Orthorhombic Mn3Ir4Ga from first principles

The starting structure is a calculated one from the Alexandria database (agm006059618).

Our DFT code relaxed the cell in PBEsol, with our DFT code's soft PAW datasets, plane waves to 420 eV, Gaussian smearing of 0.1 eV. That geometry also served for the hybrid HSE06 (our DFT code), TASK (VASP) and r2SCAN (VASP).

Computing times, on virtual CPUs of a shared AMD EPYC server
Method | k-points | One run
PBEsol (our DFT code) | 11×11×5 | 1.9 min on 1 CPU
TASK (VASP) | 11×11×5 | not given
r2SCAN (VASP) | 11×11×5 | not given
HSE06 (our DFT code) | 9×9×4 | 77 s on 12 CPUs
PBEsol+DMFT (w2dynamics) | 10×10×4 | not given
One run is the wall time to compute the 8-atom cell from scratch, at fixed geometry with those k-points, plus any analysis of its bands, orbitals and charges, which differs between methods. DMFT's k-points and times are for primitive cells, which can have fewer atoms, and one run covers its bands and all the iterations of its loop.

HSE06 tends to make a metal's bands too wide and its moments too large, so a GGA is often nearer to measurement. TASK is a meta-GGA for band gaps, whose exchange depends strongly on the kinetic energy density, with LDA correlation. The density of states is a broadened average over interpolated bands, and can be 20% or more from the value at the Fermi level itself. Bulk Mn3Ir4Ga was computed with parallel spins. At its relaxed geometry under PBEsol, the lower of two antiparallel starts ends about 30 meV per magnetic atom higher, and no other order was tried.

The crystal is orthorhombic (Pmmm). Its primitive cell in extended XYZ format, in Å:
8
Lattice="-3.5642 0 0 0 -3.8494 0 0 0 7.6995" pbc="T T T"
Mn 0 0 0
Mn 0 -1.925 1.86
Mn 0 -1.925 5.84
Ga 0 0 3.85
Ir -1.782 -1.925 0
Ir -1.782 -1.925 3.85
Ir -1.782 0 1.868
Ir -1.782 0 5.831

Method | Spin moment per atom (μB) | Density of states at E_F (states/eV per atom)
PBEsol | n/a | n/a
HSE06 | 1.43 | 0.44
TASK | 1.44 | 0.67
r2SCAN | 1.31 | 0.73

r2SCAN in our DFT code has no result, as it relaxes the parent to another structure. The machine-learned potential MACE-MPA-0 has no result, as it relaxes the parent to another structure. Dynamical mean-field theory (PBEsol+DMFT in w2dynamics; U = 6 eV and J = 0.76 eV on Mn d) describes the paramagnet at 600 K. Such results depend on U and J. The paramagnet is a bad metal, in which d electrons of Mn scatter too strongly to form quasiparticles, so it has no mass enhancement. It has unscreened d moments of up to 2.8 μB.

At 0 K, PBEsol finds no imaginary vibration at the zone centre.